Relaxed structures: GaAl3B2P6

In GaAl3B2P6, one P atom in 18 (next to 2 Al and 2 B) was replaced by C, Ge or Se. All runs used one cell of 36 atoms, in which the atoms and the lattice relaxed.

GaAl3B2P6 (C2), relaxed in r2SCAN+rVV10:
{"group": "C2", "cell": {"a": 5.096, "b": 15.964, "c": 5.096, "beta": 90.19}, "sites": [["Al", "2a", 0, 0.3402, 0], ["Al", "2b", 0, 0.16, 0.5], ["Al", "2b", 0, 0.8402, 0.5], ["B", "2a", 0, 0.0003, 0], ["B", "2b", 0, 0.5004, 0.5], ["Ga", "2a", 0, 0.6583, 0], ["P", "4c", 0.2491, 0.0677, 0.2508], ["P", "4c", 0.2491, 0.7497, 0.2491], ["P", "4c", 0.2497, 0.4329, 0.2506]]}

C substituting for P (next to 2 Al and 2 B) in GaAl3B2P6 (C2), 1 in 18, relaxed in r2SCAN:
36
Lattice="-5.0072 0.0039 -5.013 2.5508 7.9713 -5.0663 2.5555 -7.9683 -5.0591" pbc="T T T"
Al 0.087 -2.585 -12.625
Al 0.064 2.564 -12.596
P -1.218 -4.034 -11.413
P 1.33 -1.07 -11.366
P -1.212 1.098 -11.315
Ga 2.581 -2.564 -10.098
B 0.06 -0.01 -10.106
B 5.087 0.007 -10.131
Al 2.603 2.564 -10.131
P 3.844 -1.062 -8.85
P -1.227 -1.033 -8.855
P -1.233 3.991 -8.902
P -1.206 -6.887 -8.798
P 1.36 -3.991 -8.774
P 1.328 1.088 -8.85
B -2.693 0.154 -7.765
Al 0.057 -2.505 -7.554
B 2.584 -0.001 -7.577
Al 0.025 2.564 -7.579
B 0.057 7.956 -7.555
Al 2.541 5.371 -7.535
P 1.329 -6.87 -6.35
P -1.219 -3.933 -6.296
P -3.781 -1.004 -6.325
P 1.32 -1.004 -6.274
P -1.246 1.116 -6.328
P 1.322 3.926 -6.236
Ga 2.582 -2.567 -5.116
Ga -2.489 -2.476 -5.054
Al -2.476 2.561 -5.029
Al 2.381 2.306 -4.872
B 0.283 0.132 -4.808
P 1.293 -3.945 -3.797
C 1.289 1.021 -3.788
P -1.195 -1.034 -3.731
Al 0.191 2.308 -2.714

Ge substituting for P (next to 2 Al and 2 B) in GaAl3B2P6 (C2), 1 in 18, spin-polarized, relaxed in r2SCAN:
36
Lattice="-5.1459 -0.0005 -5.1479 2.5026 8.0625 -5.0767 2.5009 -8.0619 -5.0767" pbc="T T T"
Al -0.11 -2.542 -12.745
Al -0.144 2.579 -12.731
P -1.363 -3.993 -11.458
P 1.163 -1.056 -11.47
P -1.434 1.085 -11.446
Ga -2.643 -2.529 -10.209
Ga 2.443 -2.516 -10.184
B -0.105 0.005 -10.182
Al 2.481 2.579 -10.197
P 1.184 -4.027 -8.958
P -1.368 -6.978 -8.93
P -1.333 -1.11 -8.917
P 3.745 -1.078 -8.888
P 1.205 1.085 -8.916
P -1.35 4.03 -8.901
Al -0.069 -2.605 -7.666
B -2.57 -0.052 -7.622
B 2.461 -0.01 -7.619
Al -0.079 2.559 -7.632
P 1.266 -6.978 -6.413
P -1.34 -4.05 -6.381
P -3.87 -1.128 -6.393
P 1.199 -1.127 -6.39
P -1.334 1.027 -6.39
P 1.187 4.07 -6.388
B -5.127 -0.01 -5.157
B -0.098 -0.05 -5.152
Ga -2.603 -2.581 -5.1
Al -2.59 2.558 -5.145
Al 2.463 2.691 -5.057
P -1.321 -1.111 -3.851
P 1.243 -4.034 -3.818
Ge 1.238 0.972 -3.809
Al -0.021 -2.557 -2.564
B -2.562 0.002 -2.594
Al 0.012 2.695 -2.572

Ge substituting for P (next to 2 Al and 2 B) in GaAl3B2P6 (C2), 1 in 18, spin-polarized, relaxed in PBEsol:
36
Lattice="-5.1235 -0.0007 -5.1274 2.483 8.0597 -5.0474 2.4814 -8.0596 -5.048" pbc="T T T"
Al -0.123 -2.536 -12.681
Al -0.158 2.575 -12.664
P -1.373 -3.988 -11.396
P 1.144 -1.041 -11.41
P -1.439 1.067 -11.391
Ga -2.642 -2.515 -10.157
Ga 2.416 -2.506 -10.129
B -0.116 0.008 -10.132
Al 2.457 2.574 -10.143
P -1.371 -6.993 -8.886
P 1.172 -4.032 -8.916
P -1.335 -1.095 -8.871
P 1.188 1.067 -8.868
P -1.356 4.022 -8.858
P 3.714 -1.064 -8.839
Al -0.074 -2.601 -7.63
B -2.56 -0.055 -7.58
B 2.441 -0.009 -7.577
Al -0.086 2.555 -7.591
P 1.252 -6.993 -6.378
P -3.854 -1.114 -6.362
P 1.185 -1.113 -6.357
P -1.333 1.009 -6.359
P 1.173 4.072 -6.356
P -1.342 -4.046 -6.347
Ga -2.598 -2.573 -5.07
B -0.106 -0.052 -5.131
B -5.106 -0.008 -5.136
Al -2.583 2.553 -5.125
Al 2.436 2.677 -5.028
P 1.234 -4.032 -3.799
P -1.318 -1.096 -3.833
Ge 1.226 0.952 -3.786
Al -0.021 -2.546 -2.553
B -2.55 0.005 -2.582
Al 0.015 2.683 -2.56

Ge substituting for P (next to 2 Al and 2 B) in GaAl3B2P6 (C2), 1 in 18, spin-polarized, relaxed in r2SCAN+rVV10:
36
Lattice="-5.135 -0.0005 -5.1372 2.4958 8.0535 -5.0646 2.4941 -8.0529 -5.0645" pbc="T T T"
Al -0.112 -2.538 -12.716
Al -0.147 2.576 -12.701
P -1.363 -3.987 -11.431
P 1.158 -1.053 -11.443
P -1.435 1.083 -11.419
Ga -2.639 -2.524 -10.186
Ga 2.434 -2.511 -10.16
B -0.107 0.005 -10.159
Al 2.475 2.575 -10.175
P -1.367 -6.972 -8.91
P 1.181 -4.023 -8.939
P -1.331 -1.108 -8.896
P 3.734 -1.076 -8.867
P 1.201 1.082 -8.895
P -1.348 4.025 -8.881
Al -0.07 -2.602 -7.649
B -2.565 -0.053 -7.604
B 2.454 -0.01 -7.601
Al -0.08 2.556 -7.614
P 1.263 -6.971 -6.399
P -1.339 -4.045 -6.366
P -3.862 -1.127 -6.379
P 1.195 -1.126 -6.375
P -1.332 1.024 -6.376
P 1.182 4.067 -6.373
Ga -2.598 -2.577 -5.088
B -0.099 -0.05 -5.141
B -5.116 -0.01 -5.147
Al -2.586 2.555 -5.134
Al 2.454 2.687 -5.044
P 1.24 -4.029 -3.809
P -1.319 -1.109 -3.842
Ge 1.235 0.968 -3.8
Al -0.021 -2.554 -2.559
B -2.556 0.002 -2.588
Al 0.013 2.691 -2.567

Se substituting for P (next to 2 Al and 2 B) in GaAl3B2P6 (C2), 1 in 18, relaxed in r2SCAN:
36
Lattice="-5.1983 -0.0027 -5.2008 2.5237 7.9463 -5.1208 2.5169 -7.9455 -5.123" pbc="T T T"
Al -0.134 -2.519 -12.865
Al -0.141 2.536 -12.865
P -1.412 -3.942 -11.568
P 1.164 -1.068 -11.575
P -1.42 1.051 -11.593
Al -2.641 2.602 -10.372
Ga 2.467 -2.489 -10.272
B -0.099 0.001 -10.284
Al 2.479 2.536 -10.276
P -1.388 -6.887 -9.017
P 1.205 -3.987 -9.025
P -1.353 -1.082 -8.994
P 3.772 -1.072 -8.966
P 1.204 1.061 -8.998
P -1.381 3.959 -9
Al -0.076 -2.568 -7.73
B 2.479 -0.003 -7.703
Al -0.059 2.541 -7.725
Al 2.459 -5.339 -7.642
B -2.494 -0.077 -7.596
P -3.901 -1.087 -6.461
P -1.354 1.069 -6.453
P 1.23 -6.894 -6.436
P -1.359 -3.994 -6.445
P 1.19 -1.086 -6.447
P 1.218 4.002 -6.437
B -0.225 -0.091 -5.321
Ga -2.63 -2.544 -5.165
B -5.184 -0.007 -5.196
Al -2.642 2.54 -5.168
Ga 2.498 -2.475 -5.094
P 1.247 -3.979 -3.852
P -1.338 -1.082 -3.9
Se 1.261 1.065 -3.832
Al -0.009 -2.507 -2.595
B -2.604 -0.002 -2.616

Se substituting for P (next to 2 Al and 2 B) in GaAl3B2P6 (C2), 1 in 18, relaxed in PBEsol:
36
Lattice="-5.1687 -0.0015 -5.1726 2.5072 7.9468 -5.0928 2.5025 -7.9455 -5.0933" pbc="T T T"
Al -0.133 -2.513 -12.795
Al -0.143 2.531 -12.793
P -1.405 -3.938 -11.502
P 1.156 -1.052 -11.51
P -1.414 1.033 -11.529
Al -2.626 2.602 -10.325
Ga 2.45 -2.48 -10.213
B -0.1 0.002 -10.227
Al 2.464 2.53 -10.219
P -1.381 -6.905 -8.964
P 1.197 -3.984 -8.979
P -1.374 3.959 -8.953
P -1.345 -1.068 -8.947
P 3.749 -1.058 -8.916
P 1.197 1.043 -8.948
Al -0.077 -2.562 -7.685
B 2.465 -0.004 -7.66
Al -0.059 2.537 -7.684
Al 2.438 -5.339 -7.594
B -2.489 -0.075 -7.563
P 1.223 -6.914 -6.4
P -1.352 -3.994 -6.406
P -3.88 -1.074 -6.424
P 1.186 -1.072 -6.41
P -1.346 1.059 -6.417
P 1.203 4.008 -6.402
B -0.205 -0.078 -5.272
B -5.154 -0.006 -5.167
Ga -2.615 -2.537 -5.136
Ga 2.483 -2.469 -5.066
Al -2.631 2.535 -5.141
P -1.332 -1.068 -3.875
P 1.242 -3.979 -3.832
Se 1.245 1.044 -3.817
Al -0.008 -2.503 -2.581
B -2.588 -0.002 -2.602

Se substituting for P (next to 2 Al and 2 B) in GaAl3B2P6 (C2), 1 in 18, relaxed in r2SCAN+rVV10:
36
Lattice="-5.1883 -0.0025 -5.1906 2.5164 7.9355 -5.1086 2.5098 -7.9346 -5.1105" pbc="T T T"
Al -0.137 -2.515 -12.836
Al -0.145 2.532 -12.836
P -1.421 1.047 -11.567
P -1.413 -3.935 -11.542
P 1.158 -1.065 -11.548
Al -2.638 2.598 -10.351
B -0.102 0.002 -10.262
Al 2.471 2.532 -10.252
Ga 2.458 -2.484 -10.248
P -1.388 -6.88 -8.996
P 1.201 -3.981 -9.005
P -1.352 -1.08 -8.975
P 1.199 1.057 -8.977
P -1.382 3.953 -8.981
P 3.761 -1.07 -8.945
Al -0.078 -2.564 -7.712
B 2.472 -0.002 -7.685
Al -0.061 2.538 -7.708
Al 2.451 -5.332 -7.623
B -2.492 -0.077 -7.582
P 1.225 -6.888 -6.421
P -1.358 -3.989 -6.43
P -3.895 -1.085 -6.447
P 1.186 -1.084 -6.432
P -1.353 1.067 -6.439
P 1.212 3.998 -6.421
B -0.224 -0.089 -5.306
Ga -2.626 -2.54 -5.154
B -5.174 -0.006 -5.186
Al -2.639 2.537 -5.157
Ga 2.49 -2.47 -5.082
P -1.337 -1.08 -3.89
P 1.244 -3.974 -3.844
Se 1.256 1.061 -3.824
Al -0.009 -2.503 -2.589
B -2.599 -0.001 -2.61
